Relaxed structures: Ti2CuAl

In Ti2CuAl, every Ti atom was replaced by Ni or Mo. Each began in the structure of Ti2CuAl, and the atoms and the lattice relaxed within its symmetry.

Ti2CuAl (P4/mmm), relaxed in r2SCAN (our DFT code):
{"group": "P4/mmm", "cell": {"a": 3.848, "c": 4.038}, "sites": [["Al", "1b", 0, 0, 0.5], ["Cu", "1d", 0.5, 0.5, 0.5], ["Ti", "2f", 0, 0.5, 0]]}

Ti2CuAl (P4/mmm), relaxed in LDA (VASP):
{"group": "P4/mmm", "cell": {"a": 3.752, "c": 4.031}, "sites": [["Al", "1b", 0, 0, 0.5], ["Cu", "1d", 0.5, 0.5, 0.5], ["Ti", "2f", 0, 0.5, 0]]}

Ti2CuAl (P4/mmm), relaxed in SOGGA11 (VASP):
{"group": "P4/mmm", "cell": {"a": 3.955, "c": 4.085}, "sites": [["Al", "1b", 0, 0, 0.5], ["Cu", "1d", 0.5, 0.5, 0.5], ["Ti", "2f", 0, 0.5, 0]]}

Ti2CuAl (P4/mmm), relaxed in r2SCAN+rVV10 (our DFT code):
{"group": "P4/mmm", "cell": {"a": 3.836, "c": 4.031}, "sites": [["Al", "1b", 0, 0, 0.5], ["Cu", "1d", 0.5, 0.5, 0.5], ["Ti", "2f", 0, 0.5, 0]]}

Ti2CuAl (P4/mmm), relaxed in HSE03 (our DFT code):
{"group": "P4/mmm", "cell": {"a": 3.88, "c": 4.023}, "sites": [["Al", "1b", 0, 0, 0.5], ["Cu", "1d", 0.5, 0.5, 0.5], ["Ti", "2f", 0, 0.5, 0]]}

Ti2CuAl (P4/mmm), relaxed in HSE06 (our DFT code):
{"group": "P4/mmm", "cell": {"a": 3.887, "c": 4.006}, "sites": [["Al", "1b", 0, 0, 0.5], ["Cu", "1d", 0.5, 0.5, 0.5], ["Ti", "2f", 0, 0.5, 0]]}

Ni2CuAl (P4/mmm), relaxed in SOGGA11 (VASP):
{"group": "P4/mmm", "cell": {"a": 3.782, "c": 3.464}, "sites": [["Al", "1b", 0, 0, 0.5], ["Cu", "1d", 0.5, 0.5, 0.5], ["Ni", "2f", 0, 0.5, 0]]}

Ni2CuAl (P4/mmm), relaxed in HSE03 (our DFT code):
{"group": "P4/mmm", "cell": {"a": 3.721, "c": 3.271}, "sites": [["Al", "1b", 0, 0, 0.5], ["Cu", "1d", 0.5, 0.5, 0.5], ["Ni", "2f", 0, 0.5, 0]]}

Mo2CuAl (P4/mmm), unstable to distortion according to a learned potential, relaxed in r2SCAN (our DFT code):
{"group": "P4/mmm", "cell": {"a": 3.692, "c": 4.221}, "sites": [["Al", "1b", 0, 0, 0.5], ["Cu", "1d", 0.5, 0.5, 0.5], ["Mo", "2f", 0, 0.5, 0]]}

Mo2CuAl (P4/mmm), unstable to distortion according to a learned potential, relaxed in PBEsol (our DFT code):
{"group": "P4/mmm", "cell": {"a": 3.673, "c": 4.197}, "sites": [["Al", "1b", 0, 0, 0.5], ["Cu", "1d", 0.5, 0.5, 0.5], ["Mo", "2f", 0, 0.5, 0]]}

Mo2CuAl (P4/mmm), unstable to distortion according to a learned potential, relaxed in LDA (VASP):
{"group": "P4/mmm", "cell": {"a": 3.65, "c": 4.171}, "sites": [["Al", "1b", 0, 0, 0.5], ["Cu", "1d", 0.5, 0.5, 0.5], ["Mo", "2f", 0, 0.5, 0]]}

Mo2CuAl (P4/mmm), unstable to distortion according to a learned potential, relaxed in SOGGA11 (VASP):
{"group": "P4/mmm", "cell": {"a": 3.697, "c": 4.306}, "sites": [["Al", "1b", 0, 0, 0.5], ["Cu", "1d", 0.5, 0.5, 0.5], ["Mo", "2f", 0, 0.5, 0]]}

Mo2CuAl (P4/mmm), unstable to distortion according to a learned potential, relaxed in r2SCAN+rVV10 (our DFT code):
{"group": "P4/mmm", "cell": {"a": 3.684, "c": 4.208}, "sites": [["Al", "1b", 0, 0, 0.5], ["Cu", "1d", 0.5, 0.5, 0.5], ["Mo", "2f", 0, 0.5, 0]]}

Mo2CuAl (P4/mmm), unstable to distortion according to a learned potential, relaxed in HSE03 (our DFT code):
{"group": "P4/mmm", "cell": {"a": 3.682, "c": 4.238}, "sites": [["Al", "1b", 0, 0, 0.5], ["Cu", "1d", 0.5, 0.5, 0.5], ["Mo", "2f", 0, 0.5, 0]]}

Mo2CuAl (P4/mmm), unstable to distortion according to a learned potential, relaxed in HSE06 (our DFT code):
{"group": "P4/mmm", "cell": {"a": 3.679, "c": 4.236}, "sites": [["Al", "1b", 0, 0, 0.5], ["Cu", "1d", 0.5, 0.5, 0.5], ["Mo", "2f", 0, 0.5, 0]]}

Mo2CuAl (P4/mmm), held on the lattice of Ti2CuAl, relaxed in r2SCAN (our DFT code):
{"group": "P4/mmm", "cell": {"a": 3.848, "c": 4.038}, "sites": [["Al", "1b", 0, 0, 0.5], ["Cu", "1d", 0.5, 0.5, 0.5], ["Mo", "2f", 0, 0.5, 0]]}

Mo2CuAl (P4/mmm), held on the lattice of Ti2CuAl, relaxed in PBEsol (our DFT code):
{"group": "P4/mmm", "cell": {"a": 3.81, "c": 4.034}, "sites": [["Al", "1b", 0, 0, 0.5], ["Cu", "1d", 0.5, 0.5, 0.5], ["Mo", "2f", 0, 0.5, 0]]}

Mo2CuAl (P4/mmm), held on the lattice of Ti2CuAl, relaxed in LDA (VASP):
{"group": "P4/mmm", "cell": {"a": 3.752, "c": 4.031}, "sites": [["Al", "1b", 0, 0, 0.5], ["Cu", "1d", 0.5, 0.5, 0.5], ["Mo", "2f", 0, 0.5, 0]]}

Mo2CuAl (P4/mmm), held on the lattice of Ti2CuAl, relaxed in SOGGA11 (VASP):
{"group": "P4/mmm", "cell": {"a": 3.955, "c": 4.085}, "sites": [["Al", "1b", 0, 0, 0.5], ["Cu", "1d", 0.5, 0.5, 0.5], ["Mo", "2f", 0, 0.5, 0]]}

Mo2CuAl (P4/mmm), held on the lattice of Ti2CuAl, relaxed in r2SCAN+rVV10 (our DFT code):
{"group": "P4/mmm", "cell": {"a": 3.836, "c": 4.031}, "sites": [["Al", "1b", 0, 0, 0.5], ["Cu", "1d", 0.5, 0.5, 0.5], ["Mo", "2f", 0, 0.5, 0]]}

Mo2CuAl (P4/mmm), held on the lattice of Ti2CuAl, relaxed in HSE03 (our DFT code):
{"group": "P4/mmm", "cell": {"a": 3.88, "c": 4.024}, "sites": [["Al", "1b", 0, 0, 0.5], ["Cu", "1d", 0.5, 0.5, 0.5], ["Mo", "2f", 0, 0.5, 0]]}

Mo2CuAl (P4/mmm), held on the lattice of Ti2CuAl, relaxed in HSE06 (our DFT code):
{"group": "P4/mmm", "cell": {"a": 3.887, "c": 4.006}, "sites": [["Al", "1b", 0, 0, 0.5], ["Cu", "1d", 0.5, 0.5, 0.5], ["Mo", "2f", 0, 0.5, 0]]}
